Relaxed structures: ZrSi

Films of ZrSi with (001) faces were cut to different thicknesses. Each has the bulk's composition, and bare surfaces. The in-plane lattice was held at the bulk's, and all atoms relaxed.

The (001) surface of ZrSi (Pnma), 5.3 Å film, relaxed in r2SCAN (VASP):
8
Lattice="7.0065 0 0 0 3.7947 0 0 0 17.1" pbc="T T F"
Si 0.27 0.949 6.486
Zr 2.286 2.846 6.732
Zr 4.724 0.949 7.887
Si 6.734 2.846 7.862
Zr 1.22 0.949 9.213
Si 3.23 2.846 9.238
Zr 5.789 2.846 10.368
Si 3.773 0.949 10.614

The (001) surface of ZrSi (Pnma), 7.9 Å film, relaxed in r2SCAN (VASP):
12
Lattice="7.0065 0 0 0 3.7947 0 0 0 19.7396" pbc="T T F"
Si 0.215 0.949 6.477
Zr 2.257 2.846 6.678
Zr 4.672 0.949 7.854
Si 6.71 2.846 7.871
Zr 1.234 0.949 9.23
Si 3.201 2.846 9.159
Zr 5.773 2.846 10.51
Si 3.805 0.949 10.58
Si 0.296 0.949 11.869
Zr 2.334 2.846 11.886
Zr 4.749 0.949 13.062
Si 6.791 2.846 13.263

The (001) surface of ZrSi (Pnma), 10.6 Å film, relaxed in r2SCAN (VASP):
16
Lattice="7.0065 0 0 0 3.7947 0 0 0 22.3792" pbc="T T F"
Si 0.226 0.949 6.445
Zr 2.283 2.846 6.651
Si 6.738 2.846 7.845
Zr 4.694 0.949 7.871
Si 3.213 2.846 9.147
Zr 1.256 0.949 9.203
Zr 5.806 2.846 10.483
Si 3.809 0.949 10.586
Si 0.306 0.949 11.793
Zr 2.303 2.846 11.896
Zr 4.759 0.949 13.176
Si 6.717 2.846 13.232
Zr 1.191 0.949 14.508
Si 3.235 2.846 14.535
Zr 5.786 2.846 15.728
Si 3.729 0.949 15.934
